Relaxed structures: TaS2

A second layer was laid on a sheet of TaS2, in different stackings. The atoms and the in-plane lattice relaxed, and the threefold axis kept the layers from sliding.

A sheet of TaS2, relaxed in LDA (GPAW):
3
Lattice="3.3022 0 0 -1.6511 2.8598 0 0 0 16.0893" pbc="T T F"
S 1.651 0.953 6.519
Ta 0 0 8.045
S 0 1.907 9.57

A sheet of TaS2, two layers, parallel, S over Ta, relaxed in r2SCAN+D3(BJ) (VASP):
6
Lattice="3.368 0 0 -1.684 2.9168 0 0 0 22.157" pbc="T T F"
S 0 0 6.533
Ta 0 1.945 8.054
S 1.684 0.972 9.569
S 0 1.945 12.588
Ta 1.684 0.972 14.103
S 0 0 15.624

A sheet of TaS2, two layers, parallel, S over Ta, relaxed in rev-vdW-DF2 (VASP):
6
Lattice="3.3518 0 0 -1.6759 2.9028 0 0 0 22.157" pbc="T T F"
S 0 0 6.513
Ta 0 1.935 8.057
S 1.676 0.968 9.597
S 0 1.935 12.56
Ta 1.676 0.968 14.1
S 0 0 15.644

A sheet of TaS2, two layers, parallel, S over Ta, relaxed in LDA (GPAW):
6
Lattice="3.2969 0 0 -1.6484 2.8552 0 0 0 22.157" pbc="T T F"
S 0 0 6.586
Ta 0 1.903 8.117
S 1.648 0.952 9.646
S 0 1.903 12.511
Ta 1.648 0.952 14.04
S 0 0 15.571
